Relaxed structures: Zn6S5Te

A uniaxial stress strained Zn6S5Te along [100]. Positive strain is tensile. Indices refer to the conventional cell of the ordered crystal (Cm). On the cubic axes of the simpler crystal in which S and Te aren't told apart, [100] is of the type <211>. The atoms and the rest of the lattice relaxed, so that the only stress is the imposed one.

Zn6S5Te (Cm), -2% uniaxial strain along [100], relaxed in PBE (VASP):
{"group": "Cm", "cell": {"a": 20.048, "b": 3.974, "c": 6.803, "beta": 108.36}, "sites": [["S", "2a", 0.1227, 0.5, 0.6182], ["S", "2a", 0.123, 0, 0.1276], ["S", "2a", 0.2917, 0, 0.6236], ["S", "2a", 0.4612, 0.5, 0.633], ["S", "2a", 0.4627, 0, 0.1264], ["Te", "2a", 0.291, 0.5, 0.1266], ["Zn", "2a", 0.0008, 0, 0.0031], ["Zn", "2a", 0.1549, 0.5, 0.9856], ["Zn", "2a", 0.1657, 0, 0.5005], ["Zn", "2a", 0.3374, 0.5, 0.5267], ["Zn", "2a", 0.3407, 0, 0.9819], ["Zn", "2a", 0.498, 0, 0.4968]]}

Zn6S5Te (Cm), -1% uniaxial strain along [100], relaxed in PBE (VASP):
{"group": "Cm", "cell": {"a": 20.252, "b": 3.958, "c": 6.812, "beta": 108.88}, "sites": [["S", "2a", 0.0375, 0.5, 0.8739], ["S", "2a", 0.0391, 0, 0.3674], ["S", "2a", 0.2085, 0.5, 0.3769], ["S", "2a", 0.3772, 0.5, 0.8726], ["S", "2a", 0.3775, 0, 0.382], ["Te", "2a", 0.2092, 0, 0.8744], ["Zn", "2a", 0.0018, 0.5, 0.5028], ["Zn", "2a", 0.159, 0.5, 0.0177], ["Zn", "2a", 0.1624, 0, 0.4734], ["Zn", "2a", 0.334, 0.5, 0.4987], ["Zn", "2a", 0.3448, 0, 0.0138], ["Zn", "2a", 0.4989, 0.5, 0.9965]]}

Zn6S5Te (Cm), +1% uniaxial strain along [100], relaxed in PBE (VASP):
{"group": "Cm", "cell": {"a": 20.531, "b": 3.929, "c": 6.828, "beta": 108.84}, "sites": [["S", "2a", 0.122, 0.5, 0.6261], ["S", "2a", 0.1224, 0, 0.1175], ["S", "2a", 0.2912, 0, 0.9603], ["S", "2a", 0.4603, 0.5, 0.289], ["S", "2a", 0.4621, 0, 0.7987], ["Te", "2a", 0.2903, 0.5, 0.4572], ["Zn", "2a", 0.0016, 0, 0.9991], ["Zn", "2a", 0.1558, 0.5, 0.324], ["Zn", "2a", 0.1663, 0, 0.8297], ["Zn", "2a", 0.3378, 0.5, 0.1496], ["Zn", "2a", 0.3416, 0, 0.7], ["Zn", "2a", 0.4985, 0, 0.4988]]}

Zn6S5Te (Cm), +2% uniaxial strain along [100], relaxed in PBE (VASP):
{"group": "Cm", "cell": {"a": 20.587, "b": 3.916, "c": 6.835, "beta": 108.15}, "sites": [["S", "2a", 0.1218, 0.5, 0.6258], ["S", "2a", 0.1222, 0, 0.1172], ["S", "2a", 0.2911, 0, 0.9605], ["S", "2a", 0.4601, 0.5, 0.2889], ["S", "2a", 0.4619, 0, 0.7987], ["Te", "2a", 0.2901, 0.5, 0.4578], ["Zn", "2a", 0.0019, 0, 0.9993], ["Zn", "2a", 0.1561, 0.5, 0.3239], ["Zn", "2a", 0.1665, 0, 0.8292], ["Zn", "2a", 0.3379, 0.5, 0.15], ["Zn", "2a", 0.3419, 0, 0.7001], ["Zn", "2a", 0.4987, 0, 0.4986]]}

Zn6S5Te (Cm), +2% uniaxial strain along [100], other dimensions held, relaxed in PBE (VASP):
{"group": "Cm", "cell": {"a": 20.726, "b": 3.944, "c": 6.836, "beta": 108.63}, "sites": [["S", "2a", 0.1218, 0.5, 0.626], ["S", "2a", 0.1221, 0, 0.1174], ["S", "2a", 0.2912, 0, 0.9601], ["S", "2a", 0.4601, 0.5, 0.2889], ["S", "2a", 0.4618, 0, 0.7987], ["Te", "2a", 0.2902, 0.5, 0.4573], ["Zn", "2a", 0.0018, 0, 0.9994], ["Zn", "2a", 0.1562, 0.5, 0.3242], ["Zn", "2a", 0.1664, 0, 0.8298], ["Zn", "2a", 0.3379, 0.5, 0.1497], ["Zn", "2a", 0.3418, 0, 0.6996], ["Zn", "2a", 0.4987, 0, 0.4989]]}
